BaZrAl4Si2Ge2 (P2/m)

This crystal was built from BaZrAl4Ge4 (P2/m; itself made from LaAl2Ge2 by substitution) by replacing 50% of the Ge by Si in an ordered pattern.

We optimised the atoms and lattice with plane-wave PBE in VASP, keeping the symmetry. For comparison we relaxed it with the machine-learned potential MACE-MPA-0.

Computing times, on virtual CPUs of a shared server
Method | k-points | One run
PBE (VASP) | 5×8×5 | not given
r2SCAN (GPAW) | 5×8×5 | 3.9 min on 8 CPUs
MACE-MPA-0 | n/a | under 1 s on 1 CPU
One run is the wall time to compute the 10-atom cell from scratch, at fixed geometry with those k-points, plus any analysis of its bands, orbitals and charges, which differs between methods.

The density of states is a broadened average over interpolated bands, and can be 20% or more from the value at the Fermi level itself. A review of the runs doubts the density of states, as the k-mesh, or the interpolation on it, may be too coarse.

The crystal is monoclinic (P2/m). Its primitive cell in fractional coordinates:
a, b, c = 6.974, 4.211, 7.334 Å; α, β, γ = 90°, 89.63°, 90°
Al 0.6509 0.5 0.8292
Al 0.3842 0 0.6652
Al 0.6158 0 0.3348
Al 0.3491 0.5 0.1708
Si 0.2852 0.5 0.8175
Si 0.7148 0.5 0.1825
Ge 0.7613 0 0.646
Ge 0.2387 0 0.354
Zr 0 0.5 0.5
Ba 0 0 0

Method | Formation energy (eV/atom) | Volume per atom (Å³) | Bulk modulus (GPa) | Density of states within 0.4 eV of E_F (states/eV per atom)
PBE | −0.204 | 21.54 | n/a | 0.38
MACE-MPA-0 | −0.210 | 21.44 | 68 | n/a

It has no band gap in PBE.

At 0 K, MACE-MPA-0 finds no imaginary vibration in a supercell of 20 atoms. Its PBE energy of mixing from BaZrAl4Ge4 and BaZrAl4Si4 in the P2/m structure is +9 meV/atom.